Relaxed structures: TaNbN2

Biaxial strain was applied to TaNbN2 in the (11-20) plane. Positive strain is tensile. The atoms and the rest of the lattice relaxed, so that the only stress is the imposed one.

TaNbN2 (P-3m1), relaxed in AM05 (VASP):
{"group": "P-3m1", "cell": {"a": 2.905, "c": 5.845}, "sites": [["N", "2d", "1/3", "2/3", 0.7567], ["Nb", "1b", 0, 0, 0.5], ["Ta", "1a", 0, 0, 0]]}

TaNbN2 (P-3m1), relaxed in MS-B86bl (VASP):
{"group": "P-3m1", "cell": {"a": 2.912, "c": 5.873}, "sites": [["N", "2d", "1/3", "2/3", 0.7545], ["Nb", "1b", 0, 0, 0.5], ["Ta", "1a", 0, 0, 0]]}

TaNbN2 (P-3m1), relaxed in r2SCAN+rVV10 (VASP):
{"group": "P-3m1", "cell": {"a": 2.914, "c": 5.863}, "sites": [["N", "2d", "1/3", "2/3", 0.7552], ["Nb", "1b", 0, 0, 0.5], ["Ta", "1a", 0, 0, 0]]}

TaNbN2 (P-3m1), relaxed in optB88-vdW (CP2K):
{"group": "P-3m1", "cell": {"a": 2.935, "c": 5.886}, "sites": [["N", "2d", "1/3", "2/3", 0.7592], ["Nb", "1b", 0, 0, 0.5], ["Ta", "1a", 0, 0, 0]]}

TaNbN2 (P-3m1), -0.75% biaxial strain in the (11-20) plane, relaxed in r2SCAN (VASP):
{"group": "C2/m", "cell": {"a": 5.019, "b": 2.94, "c": 5.824, "beta": 90.0}, "sites": [["N", "4i", 0.1651, 0.5, 0.2447], ["Nb", "2c", 0, 0, 0.5], ["Ta", "2a", 0, 0, 0]]}

TaNbN2 (P-3m1), -0.75% biaxial strain in the (11-20) plane, relaxed in PBEsol (GPAW):
{"group": "C2/m", "cell": {"a": 4.982, "b": 2.918, "c": 5.783, "beta": 90.0}, "sites": [["N", "4i", 0.1651, 0.5, 0.2473], ["Nb", "2c", 0, 0, 0.5], ["Ta", "2a", 0, 0, 0]]}

TaNbN2 (P-3m1), -0.75% biaxial strain in the (11-20) plane, relaxed in MS-B86bl (VASP):
{"group": "C2/m", "cell": {"a": 5.007, "b": 2.932, "c": 5.829, "beta": 90.0}, "sites": [["N", "4i", 0.1652, 0.5, 0.2456], ["Nb", "2c", 0, 0, 0.5], ["Ta", "2a", 0, 0, 0]]}

TaNbN2 (P-3m1), -0.75% biaxial strain in the (11-20) plane, relaxed in optB88-vdW (CP2K):
{"group": "C2/m", "cell": {"a": 5.046, "b": 2.955, "c": 5.842, "beta": 90.0}, "sites": [["N", "4i", 0.165, 0.5, 0.2409], ["Nb", "2c", 0, 0, 0.5], ["Ta", "2a", 0, 0, 0]]}

TaNbN2 (P-3m1), +0.75% biaxial strain in the (11-20) plane, relaxed in r2SCAN (VASP):
{"group": "C2/m", "cell": {"a": 5.095, "b": 2.901, "c": 5.912, "beta": 90.0}, "sites": [["N", "4i", 0.168, 0.5, 0.2445], ["Nb", "2c", 0, 0, 0.5], ["Ta", "2a", 0, 0, 0]]}

TaNbN2 (P-3m1), +0.75% biaxial strain in the (11-20) plane, relaxed in PBEsol (GPAW):
{"group": "C2/m", "cell": {"a": 5.058, "b": 2.881, "c": 5.871, "beta": 90.0}, "sites": [["N", "4i", 0.168, 0.5, 0.2472], ["Nb", "2c", 0, 0, 0.5], ["Ta", "2a", 0, 0, 0]]}

TaNbN2 (P-3m1), +0.75% biaxial strain in the (11-20) plane, relaxed in MS-B86bl (VASP):
{"group": "C2/m", "cell": {"a": 5.082, "b": 2.895, "c": 5.917, "beta": 90.0}, "sites": [["N", "4i", 0.168, 0.5, 0.2454], ["Nb", "2c", 0, 0, 0.5], ["Ta", "2a", 0, 0, 0]]}

TaNbN2 (P-3m1), +0.75% biaxial strain in the (11-20) plane, relaxed in optB88-vdW (CP2K):
{"group": "C2/m", "cell": {"a": 5.122, "b": 2.918, "c": 5.93, "beta": 90.0}, "sites": [["N", "4i", 0.1681, 0.5, 0.2406], ["Nb", "2c", 0, 0, 0.5], ["Ta", "2a", 0, 0, 0]]}

TaNbN2 (P-3m1), +1.5% biaxial strain in the (11-20) plane, relaxed in r2SCAN (VASP):
{"group": "C2/m", "cell": {"a": 5.133, "b": 2.886, "c": 5.956, "beta": 90.0}, "sites": [["N", "4i", 0.1692, 0.5, 0.2443], ["Nb", "2c", 0, 0, 0.5], ["Ta", "2a", 0, 0, 0]]}

TaNbN2 (P-3m1), +1.5% biaxial strain in the (11-20) plane, relaxed in PBEsol (GPAW):
{"group": "C2/m", "cell": {"a": 5.095, "b": 2.866, "c": 5.914, "beta": 90.0}, "sites": [["N", "4i", 0.1692, 0.5, 0.2472], ["Nb", "2c", 0, 0, 0.5], ["Ta", "2a", 0, 0, 0]]}

TaNbN2 (P-3m1), +1.5% biaxial strain in the (11-20) plane, relaxed in AM05 (VASP):
{"group": "C2/m", "cell": {"a": 5.106, "b": 2.873, "c": 5.933, "beta": 90.0}, "sites": [["N", "4i", 0.1691, 0.5, 0.2431], ["Nb", "2c", 0, 0, 0.5], ["Ta", "2a", 0, 0, 0]]}

TaNbN2 (P-3m1), +1.5% biaxial strain in the (11-20) plane, relaxed in MS-B86bl (VASP):
{"group": "C2/m", "cell": {"a": 5.12, "b": 2.881, "c": 5.961, "beta": 90.0}, "sites": [["N", "4i", 0.1691, 0.5, 0.2453], ["Nb", "2c", 0, 0, 0.5], ["Ta", "2a", 0, 0, 0]]}

TaNbN2 (P-3m1), +1.5% biaxial strain in the (11-20) plane, relaxed in r2SCAN+rVV10 (VASP):
{"group": "C2/m", "cell": {"a": 5.123, "b": 2.881, "c": 5.951, "beta": 90.0}, "sites": [["N", "4i", 0.1692, 0.5, 0.2446], ["Nb", "2c", 0, 0, 0.5], ["Ta", "2a", 0, 0, 0]]}

TaNbN2 (P-3m1), +1.5% biaxial strain in the (11-20) plane, relaxed in optB88-vdW (CP2K):
{"group": "C2/m", "cell": {"a": 5.16, "b": 2.903, "c": 5.974, "beta": 90.0}, "sites": [["N", "4i", 0.1692, 0.5, 0.2403], ["Nb", "2c", 0, 0, 0.5], ["Ta", "2a", 0, 0, 0]]}

TaNbN2 (P-3m1), +1.5% biaxial strain in the (11-20) plane, other dimensions held, relaxed in r2SCAN (VASP):
{"group": "C2/m", "cell": {"a": 5.133, "b": 2.92, "c": 5.956, "beta": 90.0}, "sites": [["N", "4i", 0.168, 0.5, 0.2437], ["Nb", "2c", 0, 0, 0.5], ["Ta", "2a", 0, 0, 0]]}

TaNbN2 (P-3m1), +1.5% biaxial strain in the (11-20) plane, other dimensions held, relaxed in PBEsol (GPAW):
{"group": "C2/m", "cell": {"a": 5.095, "b": 2.898, "c": 5.914, "beta": 90.0}, "sites": [["N", "4i", 0.168, 0.5, 0.2468], ["Nb", "2c", 0, 0, 0.5], ["Ta", "2a", 0, 0, 0]]}

TaNbN2 (P-3m1), +1.5% biaxial strain in the (11-20) plane, other dimensions held, relaxed in MS-B86bl (VASP):
{"group": "C2/m", "cell": {"a": 5.12, "b": 2.912, "c": 5.961, "beta": 90.0}, "sites": [["N", "4i", 0.168, 0.5, 0.2449], ["Nb", "2c", 0, 0, 0.5], ["Ta", "2a", 0, 0, 0]]}

TaNbN2 (P-3m1), +1.5% biaxial strain in the (11-20) plane, other dimensions held, relaxed in optB88-vdW (CP2K):
{"group": "C2/m", "cell": {"a": 5.16, "b": 2.935, "c": 5.974, "beta": 90.0}, "sites": [["N", "4i", 0.1682, 0.5, 0.2397], ["Nb", "2c", 0, 0, 0.5], ["Ta", "2a", 0, 0, 0]]}
